Relaxed structures: Ta2NbMo3

One point defect at a time was put into Ta2NbMo3: Mo-on-Nb antisite; Ta vacancy; Mo-on-Ta antisite. The perfect cell has 24 atoms. Its lattice was held, and the atoms relaxed.

Ta2NbMo3 (P4/mmm), relaxed in N12 (VASP):
{"group": "P4/mmm", "cell": {"a": 3.199, "c": 9.624}, "sites": [["Mo", "1d", 0.5, 0.5, 0.5], ["Mo", "2h", 0.5, 0.5, 0.1665], ["Nb", "1a", 0, 0, 0], ["Ta", "2g", 0, 0, 0.3336]]}

A neutral Mo-on-Nb antisite in Ta2NbMo3 (P4/mmm), 24-atom cell, relaxed in r2SCAN (our DFT code):
{"group": "I4/mmm", "cell": {"a": 6.429, "c": 19.339}, "sites": [["Mo", "2a", 0, 0, 0], ["Mo", "8f", 0.25, 0.25, 0.25], ["Mo", "16m", 0.2484, 0.2484, 0.0825], ["Nb", "2b", 0, 0, 0.5], ["Nb", "4c", 0, 0.5, 0], ["Ta", "4e", 0, 0, 0.1664], ["Ta", "4e", 0, 0, 0.3332], ["Ta", "8g", 0, 0.5, 0.1667]]}

A neutral Mo-on-Nb antisite in Ta2NbMo3 (P4/mmm), 24-atom cell, relaxed in PBEsol (our DFT code):
{"group": "I4/mmm", "cell": {"a": 6.383, "c": 19.222}, "sites": [["Mo", "2a", 0, 0, 0], ["Mo", "8f", 0.25, 0.25, 0.25], ["Mo", "16m", 0.2486, 0.2486, 0.0824], ["Nb", "2b", 0, 0, 0.5], ["Nb", "4c", 0, 0.5, 0], ["Ta", "4e", 0, 0, 0.1663], ["Ta", "4e", 0, 0, 0.3333], ["Ta", "8g", 0, 0.5, 0.1666]]}

A neutral Mo-on-Nb antisite in Ta2NbMo3 (P4/mmm), 24-atom cell, relaxed in N12 (VASP):
{"group": "I4/mmm", "cell": {"a": 6.397, "c": 19.249}, "sites": [["Mo", "2a", 0, 0, 0], ["Mo", "8f", 0.25, 0.25, 0.25], ["Mo", "16m", 0.2485, 0.2485, 0.0825], ["Nb", "2b", 0, 0, 0.5], ["Nb", "4c", 0, 0.5, 0], ["Ta", "4e", 0, 0, 0.1664], ["Ta", "4e", 0, 0, 0.3331], ["Ta", "8g", 0, 0.5, 0.1667]]}

A neutral Ta vacancy in Ta2NbMo3 (P4/mmm), 24-atom cell, relaxed in r2SCAN (our DFT code):
{"group": "I4mm", "cell": {"a": 6.429, "c": 19.339}, "sites": [["Mo", "8c", 0.2478, 0.2478, 0.2486], ["Mo", "8c", 0.2485, 0.2485, 0.0845], ["Mo", "8c", 0.2499, 0.2499, 0.9168], ["Nb", "2a", 0, 0, 0.0013], ["Nb", "2a", 0, 0, 0.4988], ["Nb", "4b", 0, 0.5, 0.0009], ["Ta", "2a", 0, 0, 0.3325], ["Ta", "2a", 0, 0, 0.6666], ["Ta", "2a", 0, 0, 0.8342], ["Ta", "4b", 0, 0.5, 0.1667], ["Ta", "4b", 0, 0.5, 0.3323]]}

A neutral Ta vacancy in Ta2NbMo3 (P4/mmm), 24-atom cell, relaxed in PBEsol (our DFT code):
{"group": "I4mm", "cell": {"a": 6.383, "c": 19.222}, "sites": [["Mo", "8c", 0.2481, 0.2481, 0.2487], ["Mo", "8c", 0.2486, 0.2486, 0.0844], ["Mo", "8c", 0.2499, 0.2499, 0.9169], ["Nb", "2a", 0, 0, 0.0013], ["Nb", "2a", 0, 0, 0.4992], ["Nb", "4b", 0, 0.5, 0.0008], ["Ta", "2a", 0, 0, 0.3325], ["Ta", "2a", 0, 0, 0.6665], ["Ta", "2a", 0, 0, 0.8337], ["Ta", "4b", 0, 0.5, 0.1667], ["Ta", "4b", 0, 0.5, 0.3325]]}

A neutral Ta vacancy in Ta2NbMo3 (P4/mmm), 24-atom cell, relaxed in N12 (VASP):
{"group": "I4mm", "cell": {"a": 6.397, "c": 19.249}, "sites": [["Mo", "8c", 0.247, 0.247, 0.2483], ["Mo", "8c", 0.2475, 0.2475, 0.085], ["Mo", "8c", 0.2499, 0.2499, 0.9167], ["Nb", "2a", 0, 0, 0.001], ["Nb", "2a", 0, 0, 0.4993], ["Nb", "4b", 0, 0.5, 0.0007], ["Ta", "2a", 0, 0, 0.3327], ["Ta", "2a", 0, 0, 0.6666], ["Ta", "2a", 0, 0, 0.8336], ["Ta", "4b", 0, 0.5, 0.1668], ["Ta", "4b", 0, 0.5, 0.3325]]}

A neutral Mo-on-Ta antisite in Ta2NbMo3 (P4/mmm), 24-atom cell, relaxed in r2SCAN (our DFT code):
{"group": "I4mm", "cell": {"a": 6.429, "c": 19.339}, "sites": [["Mo", "2a", 0, 0, 0.1669], ["Mo", "8c", 0.2483, 0.2483, 0.084], ["Mo", "8c", 0.2483, 0.2483, 0.2492], ["Mo", "8c", 0.25, 0.25, 0.9168], ["Nb", "2a", 0, 0, 0.0001], ["Nb", "2a", 0, 0, 0.5001], ["Nb", "4b", 0, 0.5, 0.0002], ["Ta", "2a", 0, 0, 0.3333], ["Ta", "2a", 0, 0, 0.6668], ["Ta", "2a", 0, 0, 0.833], ["Ta", "4b", 0, 0.5, 0.1668], ["Ta", "4b", 0, 0.5, 0.333]]}

A neutral Mo-on-Ta antisite in Ta2NbMo3 (P4/mmm), 24-atom cell, relaxed in PBEsol (our DFT code):
{"group": "I4mm", "cell": {"a": 6.383, "c": 19.222}, "sites": [["Mo", "2a", 0, 0, 0.1668], ["Mo", "8c", 0.2484, 0.2484, 0.0839], ["Mo", "8c", 0.2484, 0.2484, 0.2493], ["Mo", "8c", 0.25, 0.25, 0.9169], ["Nb", "2a", 0, 0, 0.0002], ["Nb", "2a", 0, 0, 0.5001], ["Nb", "4b", 0, 0.5, 0.0002], ["Ta", "2a", 0, 0, 0.3332], ["Ta", "2a", 0, 0, 0.6667], ["Ta", "2a", 0, 0, 0.8331], ["Ta", "4b", 0, 0.5, 0.1667], ["Ta", "4b", 0, 0.5, 0.3331]]}

A neutral Mo-on-Ta antisite in Ta2NbMo3 (P4/mmm), 24-atom cell, relaxed in N12 (VASP):
{"group": "I4mm", "cell": {"a": 6.397, "c": 19.249}, "sites": [["Mo", "2a", 0, 0, 0.1669], ["Mo", "8c", 0.2484, 0.2484, 0.084], ["Mo", "8c", 0.2484, 0.2484, 0.2493], ["Mo", "8c", 0.25, 0.25, 0.9167], ["Nb", "2a", 0, 0, 0.0001], ["Nb", "2a", 0, 0, 0.5001], ["Nb", "4b", 0, 0.5, 0.0001], ["Ta", "2a", 0, 0, 0.3332], ["Ta", "2a", 0, 0, 0.6668], ["Ta", "2a", 0, 0, 0.8331], ["Ta", "4b", 0, 0.5, 0.1668], ["Ta", "4b", 0, 0.5, 0.333]]}
